Computed properties of Ti2FeIr2CuGa2 (I-4)

Ti2FeIr2CuGa2 was derived from Ti2FeIr2CuGa2 (P-4m2) by rearranging the Cu and Ir atoms into a pattern of space group I-4.

Method
We optimised the atoms and lattice with plane-wave PBEsol in GPAW, keeping the symmetry. We then ran r2SCAN (VASP) on the result. For comparison we relaxed it with the machine-learned potential PET-OMat-S.

Computing times, on virtual CPUs of a shared Intel Xeon server
Method | k-points | One run
PBEsol (GPAW) | 6×6×6 | 3.9 min on 8 CPUs
r2SCAN (VASP) | 6×6×6 | not given
PET-OMat-S | n/a | under 1 s on 1 CPU
One run is the wall time to compute the 16-atom cell from scratch, at fixed geometry with those k-points, plus any analysis of its bands, orbitals and charges, which differs between methods.

The properties listed below are for a state with no moment on Fe. The density of states is a broadened average over interpolated bands, and can be 20% or more from the value at the Fermi level itself.

Structure
data_Ti2FeIr2CuGa2
_symmetry_space_group_name_H-M 'I-4'
_symmetry_Int_Tables_number 82
_cell_length_a 5.86
_cell_length_b 5.86
_cell_length_c 12.494
_cell_angle_alpha 90
_cell_angle_beta 90
_cell_angle_gamma 90
loop_
_atom_site_label
_atom_site_fract_x
_atom_site_fract_y
_atom_site_fract_z
Ti1 0.2473 0.2533 0.3702
Fe1 0 0 0.2571
Ir1 0.5 0 0.0063
Ga1 0.2357 0.2503 0.1305
Cu1 0 0.5 0.25
Ir2 0.5 0 0.25
Cu2 0 0 0
Ir3 0 0 0.5

Properties
Property | Method and value
Formation energy (eV/atom) | PBEsol gives −0.559, PET-OMat-S gives −0.538
Volume per atom (Å³) | PBEsol gives 13.41, PET-OMat-S gives 13.84
Bulk modulus (GPa) | PET-OMat-S gives 182
Density of states within 0.4 eV of E_F (states/eV per atom) | PBEsol gives 0.40, r2SCAN gives 0.36

It has no band gap in PBEsol.

Stability
At 0 K, PET-OMat-S finds no imaginary vibration in a supercell of 64 atoms. In PBEsol another ordering, of space group P-4m2, lies 21 meV/atom lower.